Relaxed structures: RuCo

Shear strain was applied to RuCo between [11-20] and [0001]. The strain is the decrease of the right angle between them, in hundredths of a radian. Indices refer to the conventional cell of the ordered crystal (R-3m). On the cubic axes of the simpler crystal in which Co and Ru aren't told apart, [0001] is of the type <111> and [11-20] is of the type <110>. Only the atoms relaxed in the strained cells.

RuCo (R-3m), +1.12% shear strain between [11-20] and [0001], spin-polarized, not the ground state, relaxed in PBEsol (VASP):
{"group": "P-1", "cell": {"a": 2.581, "b": 2.581, "c": 4.373, "alpha": 89.7, "beta": 73.15, "gamma": 60.0}, "sites": [["Co", "1a", 0, 0, 0], ["Ru", "1g", 0, 0.5, 0.5]]}

RuCo (R-3m), +2.25% shear strain between [11-20] and [0001], spin-polarized, not the ground state, relaxed in PBEsol (VASP):
{"group": "P-1", "cell": {"a": 2.581, "b": 2.581, "c": 4.359, "alpha": 89.39, "beta": 73.42, "gamma": 60.0}, "sites": [["Co", "1a", 0, 0, 0], ["Ru", "1g", 0, 0.5, 0.5]]}

RuCo (R-3m), +3.38% shear strain between [11-20] and [0001], spin-polarized, not the ground state, relaxed in PBEsol (VASP):
{"group": "P-1", "cell": {"a": 2.581, "b": 2.581, "c": 4.346, "alpha": 89.08, "beta": 73.69, "gamma": 60.01}, "sites": [["Co", "1a", 0, 0, 0], ["Ru", "1g", 0, 0.5, 0.5]]}
